Relaxed structures: InAsS4

In InAsS4, one As atom in 5 was replaced by P, Ge or Ru. All runs used one cell of 30 atoms, in which the atoms and the lattice relaxed.

P substituting for As in InAsS4 (I-4), 1 in 5, relaxed in r2SCAN (VASP):
{"group": "I-4", "cell": {"a": 12.987, "c": 9.258}, "sites": [["As", "8g", 0.0999, 0.7986, 0.7483], ["In", "2a", 0, 0, 0], ["In", "8g", 0.1004, 0.3031, 0.4953], ["P", "2c", 0, 0.5, 0.25], ["S", "8g", 0.0299, 0.1482, 0.6199], ["S", "8g", 0.0439, 0.6691, 0.8745], ["S", "8g", 0.0521, 0.6234, 0.3662], ["S", "8g", 0.069, 0.1535, 0.1287], ["S", "8g", 0.2325, 0.7441, 0.6271]]}

P substituting for As in InAsS4 (I-4), 1 in 5, relaxed in PBEsol (VASP):
{"group": "I-4", "cell": {"a": 12.717, "c": 9.219}, "sites": [["As", "8g", 0.0998, 0.2982, 0.9985], ["In", "2c", 0, 0.5, 0.25], ["In", "8g", 0.1009, 0.8029, 0.7445], ["P", "2b", 0, 0, 0.5], ["S", "8g", 0.0306, 0.6431, 0.8667], ["S", "8g", 0.0386, 0.1677, 0.1277], ["S", "8g", 0.0565, 0.1249, 0.6172], ["S", "8g", 0.0681, 0.6586, 0.3761], ["S", "8g", 0.234, 0.2383, 0.8756]]}

Ge substituting for As in InAsS4 (I-4), 1 in 5, spin-polarized, relaxed in r2SCAN (VASP):
{"group": "I-4", "cell": {"a": 12.892, "c": 9.452}, "sites": [["As", "8g", 0.1014, 0.699, 0.5016], ["Ge", "2a", 0, 0, 0], ["In", "2d", 0, 0.5, 0.75], ["In", "8g", 0.0959, 0.2006, 0.2492], ["S", "8g", 0.0308, 0.3559, 0.3797], ["S", "8g", 0.0467, 0.8312, 0.6237], ["S", "8g", 0.0583, 0.8696, 0.1297], ["S", "8g", 0.0673, 0.3438, 0.8751], ["S", "8g", 0.2343, 0.752, 0.3797]]}

Ge substituting for As in InAsS4 (I-4), 1 in 5, spin-polarized, relaxed in PBEsol (VASP):
{"group": "I-4", "cell": {"a": 12.568, "c": 9.427}, "sites": [["As", "8g", 0.1011, 0.6993, 0.5017], ["Ge", "2a", 0, 0, 0], ["In", "2d", 0, 0.5, 0.75], ["In", "8g", 0.0956, 0.1998, 0.2479], ["S", "8g", 0.0323, 0.3612, 0.3764], ["S", "8g", 0.0399, 0.8323, 0.6278], ["S", "8g", 0.0642, 0.8675, 0.1297], ["S", "8g", 0.0659, 0.3381, 0.8727], ["S", "8g", 0.2367, 0.7576, 0.3787]]}

Ru substituting for As in InAsS4 (I-4), 1 in 5, spin-polarized, relaxed in r2SCAN (VASP):
{"group": "I-4", "cell": {"a": 12.917, "c": 9.472}, "sites": [["As", "8g", 0.1004, 0.8013, 0.7511], ["In", "2a", 0, 0, 0], ["In", "8g", 0.0999, 0.297, 0.5037], ["Ru", "2c", 0, 0.5, 0.25], ["S", "8g", 0.0318, 0.1425, 0.6312], ["S", "8g", 0.0469, 0.6692, 0.8729], ["S", "8g", 0.0527, 0.6304, 0.3765], ["S", "8g", 0.0682, 0.1559, 0.1249], ["S", "8g", 0.2308, 0.7461, 0.6266]]}

Ru substituting for As in InAsS4 (I-4), 1 in 5, spin-polarized, relaxed in PBEsol (VASP):
{"group": "I-4", "cell": {"a": 12.59, "c": 9.458}, "sites": [["As", "8g", 0.1001, 0.699, 0.5011], ["In", "2d", 0, 0.5, 0.75], ["In", "8g", 0.1005, 0.203, 0.2532], ["Ru", "2a", 0, 0, 0], ["S", "8g", 0.0334, 0.3632, 0.3785], ["S", "8g", 0.0406, 0.8323, 0.626], ["S", "8g", 0.0576, 0.8687, 0.1268], ["S", "8g", 0.0672, 0.3382, 0.8721], ["S", "8g", 0.2319, 0.7606, 0.3743]]}
